Crystal record: Ba2Ag6As5 (I4/mmm)

The starting structure is a calculated one, made by putting other elements into a structure from the Materials Project or the Crystallography Open Database and relaxing it with the learned potential PET-OMat.

How was it computed?
The geometry is from PBEsol (420 eV cutoff) under symmetry constraints. Values from the machine-learned potential SevenNet-l3i5 and r2SCAN follow a separate relaxation.

Computing times, on virtual CPUs of a shared AMD EPYC server
Method | k-points | One run
PBEsol | 7×7×7 | 94 s on 1 CPU
r2SCAN | 7×7×7 | 84 s on 1 CPU
SevenNet-l3i5 | n/a | under 1 s on 1 CPU
One run is the wall time to compute the 13-atom cell from scratch, at fixed geometry with those k-points, plus any analysis of its bands, orbitals and charges, which differs between methods.

PBEsol: This metal's shear constants change too much with the k-mesh or smearing to give. The density of states is a broadened average over interpolated bands, and can be 20% or more from the value at the Fermi level itself.

What does the calculation predict?
Property | Method and value
Formation energy (eV/atom) | PBEsol gives −0.372, SevenNet-l3i5 gives −0.386, r2SCAN gives −0.440
Volume per atom (Å³) | PBEsol gives 21.80, SevenNet-l3i5 gives 23.44, r2SCAN gives 22.76
Bulk modulus (GPa) | SevenNet-l3i5 gives 60
Density of states within 0.4 eV of E_F (states/eV per atom) | PBEsol gives 0.26, r2SCAN gives 0.21
Highest phonon at Γ (cm⁻¹) | PBEsol gives 210, SevenNet-l3i5 gives 173, r2SCAN gives 214

It has no band gap in PBEsol.

What is known of its stability?
At 0 K, SevenNet-l3i5 finds a vibration that is very soft or unstable.

Where are the atoms?
data_Ba2Ag6As5
_symmetry_space_group_name_H-M 'I4/mmm'
_symmetry_Int_Tables_number 139
_cell_length_a 4.513
_cell_length_b 4.513
_cell_length_c 27.828
_cell_angle_alpha 90
_cell_angle_beta 90
_cell_angle_gamma 90
loop_
_atom_site_label
_atom_site_fract_x
_atom_site_fract_y
_atom_site_fract_z
As1 0 0 0
As2 0 0 0.3029
As3 0 0 0.3935
Ag1 0 0.5 0.25
Ag2 0 0.5 0.0527
Ba1 0 0 0.1492